Relaxed structures: Mg3Zn4O7

The Mg and Zn atoms of Mg3Zn4O7 were arranged in different patterns on the sites that they share. All patterns used one cell of 14 atoms with 7 of these sites, and the atoms and the lattice relaxed.

Mg3Zn4O7 (Cm), Cm order with 48% unlike pairs, relaxed in r2SCAN (VASP):
{"group": "Cm", "cell": {"a": 13.995, "b": 3.231, "c": 7.899, "beta": 111.98}, "sites": [["Mg", "2a", 0.0698, 0.5, 0.7117], ["Mg", "2a", 0.1428, 0, 0.4273], ["Mg", "2a", 0.4988, 0.5, 0.9988], ["O", "2a", 0.0016, 0, 0.7522], ["O", "2a", 0.0734, 0.5, 0.4658], ["O", "2a", 0.1412, 0, 0.1781], ["O", "2a", 0.2126, 0.5, 0.8907], ["O", "2a", 0.285, 0, 0.6067], ["O", "2a", 0.3574, 0.5, 0.3219], ["O", "2a", 0.4297, 0, 0.0356], ["Zn", "2a", 0.2139, 0.5, 0.142], ["Zn", "2a", 0.286, 0, 0.8591], ["Zn", "2a", 0.3582, 0.5, 0.5739], ["Zn", "2a", 0.4296, 0, 0.2862]]}

Mg3Zn4O7 (Cm), Cm order with 48% unlike pairs, relaxed in PBEsol (VASP):
{"group": "Cm", "cell": {"a": 13.975, "b": 3.238, "c": 7.907, "beta": 111.92}, "sites": [["Mg", "2a", 0.0696, 0.5, 0.7111], ["Mg", "2a", 0.1431, 0, 0.4266], ["Mg", "2a", 0.4984, 0.5, 0.9988], ["O", "2a", 0.0014, 0, 0.752], ["O", "2a", 0.0732, 0.5, 0.4649], ["O", "2a", 0.1418, 0, 0.1771], ["O", "2a", 0.213, 0.5, 0.8908], ["O", "2a", 0.2855, 0, 0.6076], ["O", "2a", 0.3573, 0.5, 0.3227], ["O", "2a", 0.4293, 0, 0.0365], ["Zn", "2a", 0.2141, 0.5, 0.1416], ["Zn", "2a", 0.286, 0, 0.8593], ["Zn", "2a", 0.3582, 0.5, 0.5745], ["Zn", "2a", 0.4293, 0, 0.2865]]}

Mg3Zn4O7 (Cm), Cm order with 52% unlike pairs, relaxed in r2SCAN (VASP):
{"group": "Cm", "cell": {"a": 13.963, "b": 3.235, "c": 7.885, "beta": 111.57}, "sites": [["Mg", "2a", 0.0009, 0, 0.0017], ["Mg", "2a", 0.1442, 0, 0.4301], ["Mg", "2a", 0.2861, 0, 0.8602], ["O", "2a", 0.0008, 0, 0.7524], ["O", "2a", 0.0736, 0.5, 0.4638], ["O", "2a", 0.1425, 0, 0.1804], ["O", "2a", 0.2156, 0.5, 0.8929], ["O", "2a", 0.2854, 0, 0.6101], ["O", "2a", 0.3578, 0.5, 0.3218], ["O", "2a", 0.4293, 0, 0.0336], ["Zn", "2a", 0.0717, 0.5, 0.7132], ["Zn", "2a", 0.2141, 0.5, 0.1425], ["Zn", "2a", 0.3578, 0.5, 0.5726], ["Zn", "2a", 0.43, 0, 0.2855]]}

Mg3Zn4O7 (Cm), Cm order with 52% unlike pairs, relaxed in PBEsol (VASP):
{"group": "Cm", "cell": {"a": 13.941, "b": 3.242, "c": 7.885, "beta": 111.39}, "sites": [["Mg", "2a", 0.0012, 0, 0.0017], ["Mg", "2a", 0.1443, 0, 0.4302], ["Mg", "2a", 0.2858, 0, 0.8607], ["O", "2a", 0.0007, 0, 0.7514], ["O", "2a", 0.0732, 0.5, 0.4637], ["O", "2a", 0.1431, 0, 0.1802], ["O", "2a", 0.2148, 0.5, 0.8927], ["O", "2a", 0.2859, 0, 0.6103], ["O", "2a", 0.3579, 0.5, 0.3218], ["O", "2a", 0.4294, 0, 0.0342], ["Zn", "2a", 0.0714, 0.5, 0.7127], ["Zn", "2a", 0.2144, 0.5, 0.1428], ["Zn", "2a", 0.3578, 0.5, 0.5727], ["Zn", "2a", 0.4299, 0, 0.2856]]}

Mg3Zn4O7 (Cm), Cm order with 43% unlike pairs, relaxed in r2SCAN (VASP):
{"group": "Cm", "cell": {"a": 14.06, "b": 3.228, "c": 7.878, "beta": 112.05}, "sites": [["Mg", "2a", 0.0705, 0.5, 0.7144], ["Mg", "2a", 0.2855, 0, 0.8604], ["Mg", "2a", 0.4999, 0.5, 0.002], ["O", "2a", 0.0021, 0, 0.7536], ["O", "2a", 0.0725, 0.5, 0.4665], ["O", "2a", 0.1427, 0, 0.1774], ["O", "2a", 0.214, 0.5, 0.8901], ["O", "2a", 0.287, 0, 0.6112], ["O", "2a", 0.3582, 0.5, 0.3221], ["O", "2a", 0.4288, 0, 0.0333], ["Zn", "2a", 0.1447, 0, 0.429], ["Zn", "2a", 0.2152, 0.5, 0.1426], ["Zn", "2a", 0.3586, 0.5, 0.5736], ["Zn", "2a", 0.43, 0, 0.2848]]}

Mg3Zn4O7 (Cm), Cm order with 43% unlike pairs, relaxed in PBEsol (VASP):
{"group": "Cm", "cell": {"a": 14.061, "b": 3.233, "c": 7.878, "beta": 112.03}, "sites": [["Mg", "2a", 0.0002, 0, 0.003], ["Mg", "2a", 0.0699, 0.5, 0.7133], ["Mg", "2a", 0.2853, 0, 0.8608], ["O", "2a", 0.0014, 0, 0.7533], ["O", "2a", 0.0728, 0.5, 0.4652], ["O", "2a", 0.1436, 0, 0.1778], ["O", "2a", 0.2135, 0.5, 0.8901], ["O", "2a", 0.2869, 0, 0.6107], ["O", "2a", 0.3584, 0.5, 0.3225], ["O", "2a", 0.4288, 0, 0.0342], ["Zn", "2a", 0.1449, 0, 0.4286], ["Zn", "2a", 0.2155, 0.5, 0.1425], ["Zn", "2a", 0.3584, 0.5, 0.5737], ["Zn", "2a", 0.43, 0, 0.285]]}
